Relaxed structures: Ag2ScF5

Hydrostatic pressure was applied to Ag2ScF5. The atoms and the lattice relaxed at each pressure.

Ag2ScF5 (Immm), relaxed in rev-vdW-DF2 (VASP):
{"group": "Immm", "cell": {"a": 4.037, "b": 5.686, "c": 10.202}, "sites": [["Ag", "4i", 0, 0, 0.3523], ["F", "2b", 0, 0.5, 0.5], ["F", "8l", 0, 0.2517, 0.1396], ["Sc", "2a", 0, 0, 0]]}

Ag2ScF5 (Immm), at 1.5 GPa, relaxed in r2SCAN (our DFT code):
{"group": "Immm", "cell": {"a": 4.014, "b": 5.599, "c": 10.003}, "sites": [["Ag", "4i", 0, 0, 0.3531], ["F", "2b", 0, 0.5, 0.5], ["F", "8l", 0, 0.2529, 0.1411], ["Sc", "2a", 0, 0, 0]]}

Ag2ScF5 (Immm), at 1.5 GPa, relaxed in PBEsol (our DFT code):
{"group": "Immm", "cell": {"a": 3.994, "b": 5.581, "c": 9.945}, "sites": [["Ag", "4i", 0, 0, 0.3551], ["F", "2b", 0, 0.5, 0.5], ["F", "8l", 0, 0.2537, 0.1417], ["Sc", "2a", 0, 0, 0]]}

Ag2ScF5 (Immm), at 3 GPa, relaxed in r2SCAN (our DFT code):
{"group": "Immm", "cell": {"a": 4.007, "b": 5.556, "c": 9.877}, "sites": [["Ag", "4i", 0, 0, 0.3543], ["F", "2b", 0, 0.5, 0.5], ["F", "8l", 0, 0.2544, 0.1425], ["Sc", "2a", 0, 0, 0]]}

Ag2ScF5 (Immm), at 3 GPa, relaxed in PBEsol (our DFT code):
{"group": "Immm", "cell": {"a": 3.986, "b": 5.537, "c": 9.825}, "sites": [["Ag", "4i", 0, 0, 0.3558], ["F", "2b", 0, 0.5, 0.5], ["F", "8l", 0, 0.2551, 0.143], ["Sc", "2a", 0, 0, 0]]}

Ag2ScF5 (Immm), at 6 GPa, relaxed in r2SCAN (our DFT code):
{"group": "Immm", "cell": {"a": 3.991, "b": 5.481, "c": 9.683}, "sites": [["Ag", "4i", 0, 0, 0.3556], ["F", "2b", 0, 0.5, 0.5], ["F", "8l", 0, 0.2569, 0.1445], ["Sc", "2a", 0, 0, 0]]}

Ag2ScF5 (Immm), at 6 GPa, relaxed in PBEsol (our DFT code):
{"group": "Immm", "cell": {"a": 3.97, "b": 5.462, "c": 9.637}, "sites": [["Ag", "4i", 0, 0, 0.3566], ["F", "2b", 0, 0.5, 0.5], ["F", "8l", 0, 0.2575, 0.145], ["Sc", "2a", 0, 0, 0]]}

Ag2ScF5 (Immm), at 6 GPa, relaxed in rev-vdW-DF2 (VASP):
{"group": "Immm", "cell": {"a": 4.003, "b": 5.509, "c": 9.7}, "sites": [["Ag", "4i", 0, 0, 0.356], ["F", "2b", 0, 0.5, 0.5], ["F", "8l", 0, 0.2577, 0.1448], ["Sc", "2a", 0, 0, 0]]}

Ag2ScF5 (Immm), at 6 GPa, relaxed in r2SCAN+D3(BJ)-ATM (our DFT code):
{"group": "Immm", "cell": {"a": 3.988, "b": 5.463, "c": 9.64}, "sites": [["Ag", "4i", 0, 0, 0.3559], ["F", "2b", 0, 0.5, 0.5], ["F", "8l", 0, 0.2575, 0.1449], ["Sc", "2a", 0, 0, 0]]}
